Crystal record: Y4AlInN6 (Cmmm)

This crystal was modelled from Sc2InN3 (I4/mmm; itself made from ScN by substitution) by replacing 50% of the In by Al in an ordered pattern, then replacing Sc by Y.

The geometry is from r2SCAN (our DFT code, 500 eV cutoff) under symmetry constraints. Single-point runs followed with G0W0@r2SCAN (VASP). Values from PBEsol (our DFT code) follow a separate relaxation.

Computing times, on virtual CPUs of a shared Intel Xeon server
Method | k-points | One run
r2SCAN (our DFT code) | 7×7×7 | 2.7 min on 2 CPUs
PBEsol (our DFT code) | 7×7×7 | 2.5 min on 1 CPU
DD-r2SCANH (our DFT code) | 4×4×4 | 3.2 min on 6 CPUs
HSE06 (our DFT code) | 7×7×7 | 10 min on 16 CPUs
G0W0@r2SCAN (VASP) | 4×4×4 | not given
evGW@r2SCAN (VASP) | 2×2×2 | not given
One run is the wall time to compute the 12-atom cell from scratch, at fixed geometry with those k-points, plus any analysis of its bands, orbitals and charges, which differs between methods. One run of DD-r2SCANH (our DFT code) leaves out the run for its permittivity.

A machine-learned potential finds that this structure, once disturbed, distorts and gains at least 37 meV per atom. The G0W0@r2SCAN gap is rough, as its basis and k-mesh aren't fully converged.

The crystal is orthorhombic (Cmmm). Its primitive cell in POSCAR format:
Y4AlInN6
1.0
-3.3915 3.3915 0
-3.398 -3.398 0
1.699 1.699 7.0612
N Y Al In
6 4 1 1
Direct
0.5 0.3319 0.6637
0 0.8546 0.7093
0 0.1454 0.2907
0.5 0.6681 0.3363
0 0.5 0
0.5 0 0
0 0.3423 0.6846
0.5 0.8399 0.6798
0.5 0.1601 0.3202
0 0.6577 0.3154
0 0 0
0.5 0.5 0

At 0 K, r2SCAN finds it unstable, with imaginary vibration at the zone centre (down to 311i cm⁻¹).

Property | r2SCAN | G0W0@r2SCAN | PBEsol
Band gap (eV) | 1.05 | 1.26 | 0.53
Formation energy (eV/atom) | −1.381 | n/a | −1.277
Volume per atom (Å³) | 13.56 | n/a | 13.31
Harmonic-mean electron mass (m_e) | 0.302 | n/a | 0.231

In r2SCAN the gap is indirect; the valence edge is mainly N p; the conduction edge is mainly Y d. evGW@r2SCAN tends to overestimate gaps. The self-consistent evGW@r2SCAN in the program VASP gives a band gap of 1.24 eV. The hybrid DD-r2SCANH in our DFT code disagrees on the band gap, giving 1.80 eV. The hybrid HSE06 in our DFT code disagrees on the band gap, giving 1.63 eV.